Cubic Pd4In5Ga3 from first principles

This crystal was built from PtIn2 (Fm-3m) by replacing 37.5% of the In by Ga in an ordered pattern, then replacing Pt by Pd.

Method
The geometry is from r2SCAN (500 eV cutoff) under symmetry constraints. Values from PBEsol and the machine-learned potential MACE-MPA-0 follow a separate relaxation.

Computing times, on virtual CPUs of a shared Intel Xeon (Granite Rapids) server
Method | k-points | One run
r2SCAN | 5×5×5 | 1.8 min on 1 CPU
PBEsol | 5×5×5 | 89 s on 1 CPU
r2SCAN (second run) | 5×5×5 | 32 s on 1 CPU
MACE-MPA-0 | n/a | under 1 s on 1 CPU
One run is the wall time to compute the 12-atom cell from scratch, at fixed geometry with those k-points, plus any analysis of its bands, orbitals and charges, which differs between methods.

The density of states is a broadened average over interpolated bands, and can be 20% or more from the value at the Fermi level itself.

Structure
Cubic, P-43m (No. 215), with a = 6.236 Å
Ga 3c (0, 1/2, 1/2)
In 1a (0, 0, 0), 3d (0, 0, 1/2), 1b (1/2, 1/2, 1/2)
Pd 4e (0.255, 0.255, 0.255)

Properties
Method | Formation energy (eV/atom) | Volume per atom (Å³) | Bulk modulus (GPa) | Density of states within 0.4 eV of E_F (states/eV per atom)
r2SCAN | −0.437 | 20.21 | n/a | 0.32
PBEsol | −0.396 | 19.90 | n/a | 0.34
MACE-MPA-0 | −0.390 | 21.11 | 71 | n/a

It has no band gap in r2SCAN, and the states at the Fermi level are mainly In p, Ga p and Pd d. With 7×7×7 k-points in place of 5×5×5, r2SCAN gives a density of states within 0.4 eV of E_F of 0.37 states/eV per atom.

Stability
At 0 K, MACE-MPA-0 finds no imaginary vibration at the zone centre.